Relaxed structures: LiO

In LiO, one Li atom in 16 (site 2 of 2) was replaced by Ag or Bi. All runs used one cell of 32 atoms, in which the atoms and the lattice relaxed.

LiO (P63/mmc), relaxed in vdW-DF3-opt2 (Quantum ESPRESSO):
{"group": "P6_3/mmc", "cell": {"a": 3.132, "c": 7.611}, "sites": [["Li", "2a", 0, 0, 0], ["Li", "2c", "1/3", "2/3", 0.25], ["O", "4f", "1/3", "2/3", 0.6484]]}

Ag substituting for Li (site 2 of 2) in LiO (P63/mmc), 1 in 16, relaxed in r2SCAN (our DFT code):
{"group": "P-6m2", "cell": {"a": 6.474, "c": 7.61}, "sites": [["Ag", "1a", 0, 0, 0], ["Li", "1f", "2/3", "1/3", 0.5], ["Li", "2h", "1/3", "2/3", 0.2409], ["Li", "3j", 0.5013, 0.0025, 0], ["Li", "3k", 0.1682, 0.3364, 0.5], ["Li", "6n", 0.3423, 0.1712, 0.2562], ["O", "2g", 0, 0, 0.3983], ["O", "2i", "2/3", "1/3", 0.1006], ["O", "6n", 0.1878, 0.3756, 0.102], ["O", "6n", 0.502, 0.0041, 0.3997]]}

Ag substituting for Li (site 2 of 2) in LiO (P63/mmc), 1 in 16, relaxed in PBEsol (Quantum ESPRESSO):
{"group": "P-6m2", "cell": {"a": 6.474, "c": 7.563}, "sites": [["Ag", "1a", 0, 0, 0], ["Li", "1f", "2/3", "1/3", 0.5], ["Li", "2h", "1/3", "2/3", 0.2426], ["Li", "3j", 0.5019, 0.0037, 0], ["Li", "3k", 0.1678, 0.3356, 0.5], ["Li", "6n", 0.341, 0.1705, 0.2556], ["O", "2g", 0, 0, 0.3979], ["O", "2i", "2/3", "1/3", 0.1009], ["O", "6n", 0.1874, 0.3748, 0.1024], ["O", "6n", 0.5018, 0.0036, 0.3994]]}

Ag substituting for Li (site 2 of 2) in LiO (P63/mmc), 1 in 16, relaxed in vdW-DF3-opt2 (Quantum ESPRESSO):
{"group": "P-6m2", "cell": {"a": 6.5, "c": 7.62}, "sites": [["Ag", "1a", 0, 0, 0], ["Li", "1f", "2/3", "1/3", 0.5], ["Li", "2h", "1/3", "2/3", 0.2436], ["Li", "3j", 0.5017, 0.0035, 0], ["Li", "3k", 0.1677, 0.3355, 0.5], ["Li", "6n", 0.3407, 0.1703, 0.2555], ["O", "2g", 0, 0, 0.3968], ["O", "2i", "2/3", "1/3", 0.1018], ["O", "6n", 0.1874, 0.3747, 0.1034], ["O", "6n", 0.5016, 0.0033, 0.3985]]}

Ag substituting for Li (site 2 of 2) in LiO (P63/mmc), 1 in 16, relaxed in LDA (VASP):
{"group": "P-6m2", "cell": {"a": 6.365, "c": 7.414}, "sites": [["Ag", "1a", 0, 0, 0], ["Li", "1f", "2/3", "1/3", 0.5], ["Li", "2h", "1/3", "2/3", 0.2454], ["Li", "3j", 0.5018, 0.0036, 0], ["Li", "3k", 0.1674, 0.3348, 0.5], ["Li", "6n", 0.3408, 0.1704, 0.2547], ["O", "2g", 0, 0, 0.3959], ["O", "2i", "2/3", "1/3", 0.1025], ["O", "6n", 0.1877, 0.3755, 0.1043], ["O", "6n", 0.5016, 0.0031, 0.3978]]}

Ag substituting for Li (site 2 of 2) in LiO (P63/mmc), 1 in 16, relaxed in r2SCAN+rVV10 (our DFT code):
{"group": "P-6m2", "cell": {"a": 6.45, "c": 7.568}, "sites": [["Ag", "1a", 0, 0, 0], ["Li", "1f", "2/3", "1/3", 0.5], ["Li", "2h", "1/3", "2/3", 0.2426], ["Li", "3j", 0.5013, 0.0026, 0], ["Li", "3k", 0.168, 0.336, 0.5], ["Li", "6n", 0.3418, 0.1709, 0.2556], ["O", "2g", 0, 0, 0.3976], ["O", "2i", "2/3", "1/3", 0.1012], ["O", "6n", 0.1879, 0.3757, 0.1027], ["O", "6n", 0.5018, 0.0037, 0.3991]]}

Ag substituting for Li (site 2 of 2) in LiO (P63/mmc), 1 in 16, relaxed in HSE06 (our DFT code):
{"group": "P-6m2", "cell": {"a": 6.49, "c": 7.647}, "sites": [["Ag", "1a", 0, 0, 0], ["Li", "1f", "2/3", "1/3", 0.5], ["Li", "2h", "1/3", "2/3", 0.2355], ["Li", "3j", 0.5015, 0.0031, 0], ["Li", "3k", 0.169, 0.3379, 0.5], ["Li", "6n", 0.3443, 0.1721, 0.258], ["O", "2g", 0, 0, 0.4015], ["O", "2i", "2/3", "1/3", 0.0981], ["O", "6n", 0.188, 0.3759, 0.0991], ["O", "6n", 0.5028, 0.0057, 0.4022]]}

Bi substituting for Li (site 2 of 2) in LiO (P63/mmc), 1 in 16, spin-polarized, relaxed in r2SCAN (our DFT code):
{"group": "P-6m2", "cell": {"a": 6.072, "c": 8.856}, "sites": [["Bi", "1a", 0, 0, 0], ["Li", "1f", "2/3", "1/3", 0.5], ["Li", "2h", "1/3", "2/3", 0.2592], ["Li", "3j", 0.0562, 0.5281, 0], ["Li", "3k", 0.1693, 0.3386, 0.5], ["Li", "6n", 0.3054, 0.1527, 0.2788], ["O", "2g", 0, 0, 0.4162], ["O", "2i", "2/3", "1/3", 0.0755], ["O", "6n", 0.1605, 0.321, 0.1487], ["O", "6n", 0.502, 0.004, 0.4151]]}

Bi substituting for Li (site 2 of 2) in LiO (P63/mmc), 1 in 16, spin-polarized, relaxed in PBEsol (Quantum ESPRESSO):
{"group": "P-6m2", "cell": {"a": 6.081, "c": 8.83}, "sites": [["Bi", "1a", 0, 0, 0], ["Li", "1f", "2/3", "1/3", 0.5], ["Li", "2h", "1/3", "2/3", 0.2575], ["Li", "3j", 0.0518, 0.5259, 0], ["Li", "3k", 0.1692, 0.3385, 0.5], ["Li", "6n", 0.3078, 0.1539, 0.2765], ["O", "2g", 0, 0, 0.4164], ["O", "2i", "2/3", "1/3", 0.0767], ["O", "6n", 0.1611, 0.3223, 0.15], ["O", "6n", 0.5021, 0.0042, 0.4155]]}

Bi substituting for Li (site 2 of 2) in LiO (P63/mmc), 1 in 16, spin-polarized, relaxed in LDA (VASP):
{"group": "P-6m2", "cell": {"a": 5.976, "c": 8.645}, "sites": [["Bi", "1a", 0, 0, 0], ["Li", "1f", "2/3", "1/3", 0.5], ["Li", "2h", "1/3", "2/3", 0.258], ["Li", "3j", 0.0492, 0.5246, 0], ["Li", "3k", 0.1694, 0.3388, 0.5], ["Li", "6n", 0.3139, 0.1569, 0.2762], ["O", "2g", 0, 0, 0.415], ["O", "2i", "2/3", "1/3", 0.0796], ["O", "6n", 0.1621, 0.3242, 0.1511], ["O", "6n", 0.5022, 0.0043, 0.4138]]}

Bi substituting for Li (site 2 of 2) in LiO (P63/mmc), 1 in 16, spin-polarized, relaxed in r2SCAN+rVV10 (our DFT code):
{"group": "P-6m2", "cell": {"a": 6.048, "c": 8.814}, "sites": [["Bi", "1a", 0, 0, 0], ["Li", "1f", "2/3", "1/3", 0.5], ["Li", "2h", "1/3", "2/3", 0.26], ["Li", "3j", 0.0566, 0.5283, 0], ["Li", "3k", 0.1692, 0.3384, 0.5], ["Li", "6n", 0.3068, 0.1534, 0.2792], ["O", "2g", 0, 0, 0.4157], ["O", "2i", "2/3", "1/3", 0.0759], ["O", "6n", 0.161, 0.3219, 0.1491], ["O", "6n", 0.502, 0.0041, 0.4146]]}
